Triclinic GaVO4 from first principles

This crystal was built from GaNbO4 (C2) by rearranging the Ga and Nb atoms into a pattern of space group P1, then replacing Nb by V.

How was it computed?
The geometry is from PBEsol (VASP, 520 eV cutoff). Single-point runs followed with the hybrid HSE06 (VASP).

Computing times, on virtual CPUs of a shared Intel Xeon server
Method | k-points | One run
PBEsol (VASP) | 3×3×3 | 5.1 min on 2 CPUs
HSE06 (VASP) | 2×2×2 | 15 min on 16 CPUs
One run is the wall time to compute the 24-atom cell from scratch, at fixed geometry with those k-points, plus any analysis of its bands, orbitals and charges, which differs between methods.

An atom moved by 0.9 Å as the cell relaxed, so its bonds may not be those that it was built with.

Where are the atoms?
The crystal is triclinic (P1). Its primitive cell in POSCAR format:
GaVO4
1.0
-5.8578 1.622 -0.2839
0.0813 6.7695 -0.0128
1.5387 -3.3517 -7.0594
O Ga V
16 4 4
Direct
0.8543 0.9036 0.6406
0.9042 0.3086 0.6519
0.0974 0.1498 0.2829
0.1376 0.6422 0.4083
0.7423 0.0393 0.9753
0.7298 0.583 0.9478
0.368 0.8574 0.0566
0.1843 0.4898 0.0727
0.7694 0.9316 0.2712
0.7278 0.4577 0.2344
0.2656 0.0311 0.77
0.1648 0.6095 0.7545
0.4798 0.2599 0.7137
0.5328 0.6534 0.6302
0.4444 0.8579 0.4059
0.5168 0.2695 0.3198
0.569 0.9579 0.7095
0.4194 0.5497 0.2961
0.9045 0.6232 0.1916
0.1926 0.3531 0.8157
0.6518 0.4479 0.7233
0.4097 0.0147 0.2699
0.8053 0.1527 0.2074
0.1283 0.787 0.6509

What is known of its stability?
At 0 K, the machine-learned potential PET-MAD-S 1.6+D3(BJ) finds no imaginary vibration at the zone centre.

What does the calculation predict?
Method | Band gap (eV) | Formation energy (eV/atom) | Volume per atom (Å³)
PBEsol | 2.29 | −2.152 | 11.84
HSE06 | 3.80 | n/a | n/a

In PBEsol the gap is nearly direct; the valence edge is mainly O p; the conduction edge is mainly V d.